Cubic CsVF3 from first principles

The starting structure is a calculated one from the Alexandria database (agm001104370).

We optimised the atoms and lattice with plane-wave r2SCAN in our DFT code, keeping the symmetry. For comparison we relaxed it with the hybrid HSE06 (our DFT code) and PBEsol (GPAW).

Computing times, on virtual CPUs of a shared AMD EPYC server
Method | k-points | One run
r2SCAN (our DFT code) | 7×7×7 | 57 s on 1 CPU
r2SCAN (VASP) | 7×7×7 | not given
PBEsol (GPAW) | 7×7×7 | not given
r2SCAN+D3(BJ) (our DFT code) | 7×7×7 | 72 s on 2 CPUs
HISS (our DFT code) | 7×7×7 | 65 s on 12 CPUs
HSE06 (our DFT code) | 7×7×7 | 82 s on 12 CPUs
PBEsol+DMFT (w2dynamics) | 16×16×16 | not given
One run is the wall time to compute the 10-atom cell from scratch, at fixed geometry with those k-points, plus any analysis of its bands, orbitals and charges, which differs between methods. DMFT's k-points and times are for primitive cells, which can have fewer atoms, and one run covers its bands and all the iterations of its loop.

Bulk CsVF3 was computed with one antiparallel order, which can lower its symmetry. At its relaxed geometry under PBEsol, the parallel order ends about 70 meV per magnetic atom higher, and no other order was tried.

The crystal is cubic (Pm-3m). Its 10-atom cell in POSCAR format:
CsVF3
1.0
0 4.2665 -4.2665
-4.2665 -4.2665 0
0 4.2665 4.2665
F V Cs
6 2 2
Direct
0 0 0.5
0.5 0.5 0
0 0.5 0
0.5 0 0
0 0.5 0.5
0.5 0.5 0.5
0.75 0.5 0.25
0.25 0.5 0.75
0 0 0
0.5 0 0.5

V has 6 F at 2.13 Å.

At 0 K, r2SCAN finds no imaginary vibration at the zone centre.

Property | r2SCAN | HSE06 | PBEsol
Band gap (eV) | 2.82 | 4.89 | 1.45
Formation energy (eV/atom) | −3.060 | −3.091 | −2.564
Volume per atom (Å³) | 15.53 | 15.80 | 15.16
Bulk modulus (GPa) | n/a | 69 | 77
Harmonic-mean electron mass (m_e) | n/a | 0.792 | n/a
Shear modulus (GPa) | n/a | 39 | 40

In r2SCAN the gap is indirect; the valence edge is mainly V d; the conduction edge is mainly V d. r2SCAN+D3(BJ) in our DFT code disagrees on the harmonic-mean electron mass, giving 1.518 m_e. The hybrid HISS in our DFT code disagrees on the harmonic-mean electron mass, giving 0.431 m_e. Dynamical mean-field theory (PBEsol+DMFT in w2dynamics; U = 5.8 eV and J = 0.64 eV on V d; a static U of 12 eV on F p) describes the paramagnet at 600 K. Such results depend on U and J, and a gap is typically 0.6 eV off. The paramagnet is an insulator, whose states are 96% V d just below the gap and 93% just above. It has a gap of about 5.2 eV and unscreened d moments of up to 3.0 μB.